Relaxed structures: GeCSi6

Biaxial strain was applied to GeCSi6 in the (100) plane. Positive strain is tensile. Indices refer to the conventional cell of the ordered crystal (Cm). The atoms and the rest of the lattice relaxed, so that the only stress is the imposed one.

GeCSi6 (Cm), relaxed in optB88-vdW (SIESTA):
{"group": "Cm", "cell": {"a": 13.003, "b": 3.722, "c": 6.284, "beta": 95.66}, "sites": [["C", "2a", 0.0577, 0, 0.8888], ["Ge", "2a", 0.2214, 0.5, 0.5813], ["Si", "2a", 0.0506, 0.5, 0.7104], ["Si", "2a", 0.1991, 0, 0.0272], ["Si", "2a", 0.2634, 0, 0.3843], ["Si", "2a", 0.2951, 0.5, 0.9381], ["Si", "2a", 0.4479, 0, 0.3541], ["Si", "2a", 0.4648, 0.5, 0.1159]]}

GeCSi6 (Cm), -1.2% biaxial strain in the (100) plane, relaxed in r2SCAN (VASP):
{"group": "Cm", "cell": {"a": 12.92, "b": 3.618, "c": 6.106, "beta": 95.67}, "sites": [["C", "2a", 0.058, 0, 0.888], ["Ge", "2a", 0.2206, 0.5, 0.5814], ["Si", "2a", 0.0521, 0.5, 0.7094], ["Si", "2a", 0.1984, 0, 0.028], ["Si", "2a", 0.2646, 0, 0.385], ["Si", "2a", 0.2951, 0.5, 0.9383], ["Si", "2a", 0.4472, 0, 0.3559], ["Si", "2a", 0.464, 0.5, 0.114]]}

GeCSi6 (Cm), -1.2% biaxial strain in the (100) plane, relaxed in PBEsol (GPAW):
{"group": "Cm", "cell": {"a": 12.913, "b": 3.608, "c": 6.103, "beta": 95.62}, "sites": [["C", "2a", 0.057, 0, 0.8862], ["Ge", "2a", 0.219, 0.5, 0.5808], ["Si", "2a", 0.0507, 0.5, 0.714], ["Si", "2a", 0.1974, 0, 0.0238], ["Si", "2a", 0.2652, 0, 0.381], ["Si", "2a", 0.2968, 0.5, 0.9387], ["Si", "2a", 0.4484, 0, 0.3588], ["Si", "2a", 0.4655, 0.5, 0.1167]]}

GeCSi6 (Cm), -1.2% biaxial strain in the (100) plane, relaxed in optB88-vdW (SIESTA):
{"group": "Cm", "cell": {"a": 13.077, "b": 3.678, "c": 6.209, "beta": 95.66}, "sites": [["C", "2a", 0.0581, 0, 0.8889], ["Ge", "2a", 0.2197, 0.5, 0.5801], ["Si", "2a", 0.0508, 0.5, 0.7112], ["Si", "2a", 0.1991, 0, 0.0267], ["Si", "2a", 0.2643, 0, 0.384], ["Si", "2a", 0.2958, 0.5, 0.9371], ["Si", "2a", 0.4475, 0, 0.3563], ["Si", "2a", 0.4648, 0.5, 0.1157]]}

GeCSi6 (Cm), -2.4% biaxial strain in the (100) plane, relaxed in r2SCAN (VASP):
{"group": "Cm", "cell": {"a": 13.003, "b": 3.574, "c": 6.032, "beta": 95.65}, "sites": [["C", "2a", 0.0585, 0, 0.8886], ["Ge", "2a", 0.2187, 0.5, 0.5802], ["Si", "2a", 0.0523, 0.5, 0.7103], ["Si", "2a", 0.1983, 0, 0.0273], ["Si", "2a", 0.2656, 0, 0.3845], ["Si", "2a", 0.2959, 0.5, 0.9371], ["Si", "2a", 0.4468, 0, 0.3583], ["Si", "2a", 0.4639, 0.5, 0.1137]]}

GeCSi6 (Cm), -2.4% biaxial strain in the (100) plane, relaxed in PBEsol (GPAW):
{"group": "Cm", "cell": {"a": 13.011, "b": 3.565, "c": 6.029, "beta": 95.59}, "sites": [["C", "2a", 0.0576, 0, 0.8873], ["Ge", "2a", 0.2169, 0.5, 0.5794], ["Si", "2a", 0.0508, 0.5, 0.715], ["Si", "2a", 0.1974, 0, 0.0229], ["Si", "2a", 0.2664, 0, 0.3804], ["Si", "2a", 0.2977, 0.5, 0.9373], ["Si", "2a", 0.4478, 0, 0.3613], ["Si", "2a", 0.4654, 0.5, 0.1165]]}

GeCSi6 (Cm), -2.4% biaxial strain in the (100) plane, relaxed in optB88-vdW (SIESTA):
{"group": "Cm", "cell": {"a": 13.159, "b": 3.633, "c": 6.133, "beta": 95.67}, "sites": [["C", "2a", 0.0586, 0, 0.8895], ["Ge", "2a", 0.2177, 0.5, 0.5788], ["Si", "2a", 0.051, 0.5, 0.7121], ["Si", "2a", 0.1991, 0, 0.0261], ["Si", "2a", 0.2653, 0, 0.3837], ["Si", "2a", 0.2966, 0.5, 0.9357], ["Si", "2a", 0.447, 0, 0.3586], ["Si", "2a", 0.4647, 0.5, 0.1154]]}

GeCSi6 (Cm), -3.6% biaxial strain in the (100) plane, relaxed in r2SCAN (VASP):
{"group": "Cm", "cell": {"a": 13.092, "b": 3.53, "c": 5.957, "beta": 95.62}, "sites": [["C", "2a", 0.059, 0, 0.8895], ["Ge", "2a", 0.2168, 0.5, 0.5787], ["Si", "2a", 0.0524, 0.5, 0.7112], ["Si", "2a", 0.1983, 0, 0.0266], ["Si", "2a", 0.2667, 0, 0.3841], ["Si", "2a", 0.2968, 0.5, 0.9356], ["Si", "2a", 0.4463, 0, 0.3609], ["Si", "2a", 0.4638, 0.5, 0.1134]]}

GeCSi6 (Cm), -3.6% biaxial strain in the (100) plane, relaxed in PBEsol (GPAW):
{"group": "Cm", "cell": {"a": 13.123, "b": 3.521, "c": 5.955, "beta": 95.59}, "sites": [["C", "2a", 0.0584, 0, 0.8891], ["Ge", "2a", 0.2144, 0.5, 0.5774], ["Si", "2a", 0.0507, 0.5, 0.7164], ["Si", "2a", 0.1976, 0, 0.0218], ["Si", "2a", 0.2679, 0, 0.3799], ["Si", "2a", 0.2987, 0.5, 0.9352], ["Si", "2a", 0.4472, 0, 0.364], ["Si", "2a", 0.4651, 0.5, 0.1161]]}

GeCSi6 (Cm), -3.6% biaxial strain in the (100) plane, relaxed in optB88-vdW (SIESTA):
{"group": "Cm", "cell": {"a": 13.247, "b": 3.588, "c": 6.058, "beta": 95.66}, "sites": [["C", "2a", 0.0592, 0, 0.8907], ["Ge", "2a", 0.2155, 0.5, 0.5769], ["Si", "2a", 0.051, 0.5, 0.7134], ["Si", "2a", 0.1992, 0, 0.0255], ["Si", "2a", 0.2665, 0, 0.3835], ["Si", "2a", 0.2974, 0.5, 0.9337], ["Si", "2a", 0.4465, 0, 0.3612], ["Si", "2a", 0.4646, 0.5, 0.1152]]}

GeCSi6 (Cm), -3.6% biaxial strain in the (100) plane, other dimensions held, relaxed in r2SCAN (VASP):
{"group": "Cm", "cell": {"a": 12.84, "b": 3.53, "c": 5.958, "beta": 95.48}, "sites": [["C", "2a", 0.058, 0, 0.8873], ["Ge", "2a", 0.2174, 0.5, 0.5791], ["Si", "2a", 0.051, 0.5, 0.7124], ["Si", "2a", 0.1982, 0, 0.025], ["Si", "2a", 0.2656, 0, 0.3827], ["Si", "2a", 0.2976, 0.5, 0.9356], ["Si", "2a", 0.4472, 0, 0.3615], ["Si", "2a", 0.465, 0.5, 0.1164]]}

GeCSi6 (Cm), -3.6% biaxial strain in the (100) plane, other dimensions held, relaxed in PBEsol (GPAW):
{"group": "Cm", "cell": {"a": 12.818, "b": 3.521, "c": 5.955, "beta": 95.45}, "sites": [["C", "2a", 0.0573, 0, 0.8868], ["Ge", "2a", 0.2147, 0.5, 0.5773], ["Si", "2a", 0.0488, 0.5, 0.7184], ["Si", "2a", 0.198, 0, 0.0194], ["Si", "2a", 0.2661, 0, 0.378], ["Si", "2a", 0.3001, 0.5, 0.934], ["Si", "2a", 0.4482, 0, 0.3654], ["Si", "2a", 0.4669, 0.5, 0.1206]]}

GeCSi6 (Cm), -3.6% biaxial strain in the (100) plane, other dimensions held, relaxed in optB88-vdW (SIESTA):
{"group": "Cm", "cell": {"a": 12.999, "b": 3.588, "c": 6.058, "beta": 95.45}, "sites": [["C", "2a", 0.0584, 0, 0.8888], ["Ge", "2a", 0.216, 0.5, 0.5772], ["Si", "2a", 0.0496, 0.5, 0.7147], ["Si", "2a", 0.1993, 0, 0.0237], ["Si", "2a", 0.2652, 0, 0.3819], ["Si", "2a", 0.2984, 0.5, 0.9333], ["Si", "2a", 0.4474, 0, 0.362], ["Si", "2a", 0.4657, 0.5, 0.1184]]}
